Relaxed structures: Ba4In2O

In Ba4In2O, one O atom in 4 was replaced by B or N. All runs used one cell of 28 atoms, in which the atoms and the lattice relaxed.

Ba4In2O (P21/m), relaxed in HSE12:
{"group": "P2_1/m", "cell": {"a": 8.558, "b": 7.574, "c": 9.241, "beta": 103.9}, "sites": [["Ba", "2e", 0.0893, 0.75, 0.3816], ["Ba", "2e", 0.4109, 0.25, 0.5737], ["Ba", "4f", 0.2764, 0.5011, 0.0791], ["In", "2e", 0.0155, 0.75, 0.7613], ["In", "2e", 0.3533, 0.75, 0.7492], ["O", "2e", 0.3195, 0.75, 0.2593]]}

B substituting for O in Ba4In2O (P21/m), 1 in 4, relaxed in r2SCAN:
28
Lattice="6.3762 0 8.6674 -8.6465 7.5647 -0.0638 -8.6465 -7.5647 -0.0638" pbc="T T T"
Ba -15.03 -0.01 0.312
Ba -6.383 3.793 0.376
Ba -6.462 -3.762 0.972
Ba -6.462 -0.02 0.972
In -9.286 2.07 1.924
In -0.639 1.713 1.988
In -12.251 1.817 2.038
O -6.446 5.674 2.009
In -3.604 1.965 2.102
Ba -9.424 -1.891 2.928
Ba 0.037 -1.891 3.268
B -6.707 -1.891 3.612
Ba -3.853 -1.891 3.617
Ba -4.619 5.674 3.654
Ba -6.343 -5.352 4.719
Ba -6.343 1.57 4.719
Ba -10.75 1.907 5.29
Ba -2.103 1.875 5.354
In -7.311 -1.891 5.824
O -4.436 -5.569 6.297
In -10.341 -1.891 6.311
O -4.436 1.787 6.297
In -1.588 -1.891 6.72
In 1.293 -1.891 6.65
Ba -4.554 3.766 7.825
Ba -4.444 -3.748 7.944
Ba -4.444 -0.035 7.944
Ba 4.093 0.016 7.889

B substituting for O in Ba4In2O (P21/m), 1 in 4, relaxed in PBEsol:
28
Lattice="6.2844 0 8.4572 -8.5103 7.4178 -0.0709 -8.5103 -7.4178 -0.0709" pbc="T T T"
Ba -14.757 0.016 0.231
Ba -6.247 3.693 0.302
Ba -6.344 -3.678 0.947
Ba -6.344 -0.031 0.947
In -0.6 1.691 1.934
In -9.111 2.018 1.863
O -6.328 5.563 1.903
In -12.068 1.767 2.018
In -3.557 1.942 2.089
Ba -9.295 -1.854 2.81
Ba 0.021 -1.854 3.116
B -6.604 -1.854 3.443
Ba -3.797 -1.854 3.583
Ba -4.549 5.563 3.572
Ba -6.25 -5.271 4.588
Ba -6.25 1.562 4.588
Ba -10.553 1.876 5.188
Ba -2.042 1.833 5.258
In -7.176 -1.854 5.663
In -10.189 -1.854 6.137
O -4.364 -5.47 6.155
O -4.364 1.762 6.155
In 1.29 -1.854 6.434
In -1.581 -1.854 6.555
Ba 4.019 -0.003 7.74
Ba -4.491 3.712 7.669
Ba -4.39 -3.656 7.766
Ba -4.39 -0.053 7.766

B substituting for O in Ba4In2O (P21/m), 1 in 4, relaxed in HSE06:
28
Lattice="6.3911 0 8.6953 -8.68 7.6304 -0.0543 -8.68 -7.6304 -0.0543" pbc="T T T"
Ba -15.115 -0.022 0.368
Ba -6.435 3.837 0.422
Ba -6.487 -3.81 0.97
Ba -6.487 -0.006 0.97
In -9.321 2.067 1.932
In -0.641 1.748 1.987
In -12.298 1.856 2.022
O -6.482 5.723 2.047
In -3.618 1.959 2.076
Ba -9.432 -1.908 2.97
Ba 0.05 -1.908 3.307
Ba -3.892 -1.908 3.612
B -6.741 -1.908 3.698
Ba -4.644 5.723 3.657
Ba -6.365 -5.385 4.762
Ba -6.365 1.57 4.762
Ba -10.816 1.921 5.302
Ba -2.136 1.894 5.356
In -7.366 -1.908 5.879
O -4.453 -5.619 6.314
O -4.453 1.803 6.314
In -10.387 -1.908 6.368
In 1.288 -1.908 6.719
In -1.598 -1.908 6.761
Ba -4.565 3.784 7.833
Ba 4.115 0.032 7.887
Ba -4.459 -3.807 7.959
Ba -4.459 -0.008 7.959

B substituting for O in Ba4In2O (P21/m), 1 in 4, relaxed in HSE12:
28
Lattice="6.3807 0 8.7057 -8.6717 7.6212 -0.0501 -8.6717 -7.6212 -0.0501" pbc="T T T"
Ba -15.117 -0.02 0.401
Ba -6.445 3.83 0.451
Ba -6.477 -3.818 0.956
Ba -6.477 0.008 0.956
In -9.314 2.052 1.936
In -0.643 1.759 1.986
In -12.286 1.855 2.012
In -3.614 1.956 2.062
O -6.478 5.716 2.078
Ba -9.41 -1.905 2.98
Ba 0.052 -1.905 3.342
Ba -3.893 -1.905 3.587
Ba -4.628 5.716 3.668
B -6.733 -1.905 3.754
Ba -6.37 -5.371 4.772
Ba -6.37 1.56 4.772
Ba -10.815 1.918 5.3
Ba -2.143 1.893 5.35
In -7.379 -1.905 5.912
O -4.453 -5.613 6.316
O -4.453 1.803 6.316
In -10.373 -1.905 6.391
In 1.285 -1.905 6.749
In -1.595 -1.905 6.768
Ba -4.555 3.776 7.843
Ba 4.117 0.034 7.893
Ba -4.457 -3.804 7.962
Ba -4.457 -0.006 7.962

N substituting for O in Ba4In2O (P21/m), 1 in 4, relaxed in r2SCAN:
28
Lattice="6.2041 0 8.9718 -8.4919 7.5258 -0.0084 -8.4919 -7.5258 -0.0084" pbc="T T T"
Ba -14.811 0.017 0.643
Ba -6.312 -3.757 0.711
Ba -6.312 -0.006 0.711
Ba -6.319 3.746 0.651
In -0.698 1.808 2.174
In -9.19 1.955 2.166
N -6.367 -1.881 2.311
In -12.062 1.793 2.33
In -3.571 1.97 2.339
O -6.368 5.644 2.267
Ba -0.132 -1.881 3.349
Ba -8.624 -1.881 3.368
Ba -4.457 5.644 3.83
Ba -4.458 -1.881 3.855
Ba -6.282 -5.601 5.038
Ba -6.282 1.838 5.038
Ba -10.615 1.89 5.617
Ba -2.123 1.873 5.626
In 1.297 -1.881 6.602
O -4.414 -5.634 6.661
In -7.209 -1.881 6.689
O -4.414 1.871 6.661
In -10.123 -1.881 6.809
In -1.6 -1.881 6.799
Ba -4.472 -3.755 8.291
Ba -4.472 -0.008 8.291
Ba 3.982 0 8.277
Ba -4.51 3.762 8.269

N substituting for O in Ba4In2O (P21/m), 1 in 4, relaxed in PBEsol:
28
Lattice="6.0749 0 8.7224 -8.3386 7.4156 0.0081 -8.3386 -7.4156 0.0081" pbc="T T T"
Ba -14.529 0.031 0.604
Ba -6.19 3.677 0.596
Ba -6.191 -3.711 0.674
Ba -6.191 0.003 0.674
In -0.659 1.786 2.121
In -8.997 1.922 2.129
O -6.255 5.562 2.189
N -6.258 -1.854 2.261
In -11.869 1.781 2.319
In -3.53 1.927 2.311
Ba -0.156 -1.854 3.21
Ba -8.509 -1.854 3.265
Ba -4.362 -1.854 3.791
Ba -4.377 5.562 3.753
Ba -6.191 -5.507 4.899
Ba -6.191 1.799 4.899
Ba -2.074 1.844 5.522
Ba -10.412 1.864 5.53
In 1.276 -1.854 6.394
O -4.347 -5.55 6.514
In -7.065 -1.854 6.489
O -4.347 1.842 6.514
In -1.615 -1.854 6.619
In -1.645 5.562 6.633
Ba -4.416 -3.688 8.122
Ba -4.416 -0.02 8.122
Ba 3.88 -0.012 8.087
Ba -4.458 3.72 8.095

N substituting for O in Ba4In2O (P21/m), 1 in 4, relaxed in HSE06:
28
Lattice="6.2315 0 9.0153 -8.5384 7.5986 -0.0022 -8.5384 -7.5986 -0.0022" pbc="T T T"
Ba -14.904 0.003 0.692
Ba -6.366 3.797 0.695
Ba -6.357 -3.778 0.75
Ba -6.357 -0.022 0.75
In -0.702 1.823 2.176
In -9.24 1.977 2.174
N -6.41 -1.9 2.339
In -12.115 1.807 2.311
In -3.577 1.992 2.313
O -6.411 5.699 2.301
Ba -8.643 -1.9 3.414
Ba -0.111 -1.9 3.386
Ba -4.487 5.699 3.827
Ba -4.498 -1.9 3.853
Ba -6.313 -5.663 5.091
Ba -6.313 1.863 5.091
Ba -10.704 1.902 5.63
Ba -2.165 1.898 5.632
O -4.437 -5.691 6.685
In 1.28 -1.9 6.675
O -4.437 1.892 6.685
In -7.274 -1.9 6.776
In -1.609 -1.9 6.841
In -10.181 -1.9 6.866
Ba -4.492 -3.809 8.309
Ba -4.492 0.009 8.309
Ba 4.01 0.016 8.293
Ba -4.528 3.783 8.291

N substituting for O in Ba4In2O (P21/m), 1 in 4, relaxed in HSE12:
28
Lattice="6.2469 0 9.0414 -8.5426 7.5755 -0.014 -8.5426 -7.5755 -0.014" pbc="T T T"
Ba -14.912 0.006 0.684
Ba -6.369 3.782 0.698
Ba -6.36 -3.77 0.757
Ba -6.36 -0.018 0.757
In -0.703 1.82 2.171
In -9.246 1.967 2.157
N -6.408 -1.894 2.348
In -12.114 1.807 2.286
In -3.571 1.981 2.3
O -6.411 5.682 2.306
Ba -8.639 -1.894 3.423
Ba -0.106 -1.894 3.397
Ba -4.487 -1.894 3.846
Ba -4.479 5.682 3.819
Ba -6.315 -5.639 5.1
Ba -6.315 1.851 5.1
Ba -10.71 1.892 5.606
Ba -2.167 1.896 5.62
O -4.434 -5.673 6.683
In 1.281 -1.894 6.697
O -4.434 1.885 6.683
In -7.275 -1.894 6.794
In -10.17 -1.894 6.874
In -1.586 -1.894 6.858
Ba -4.477 -3.797 8.312
Ba -4.477 0.009 8.312
Ba 4.024 0.016 8.308
Ba -4.518 3.771 8.294
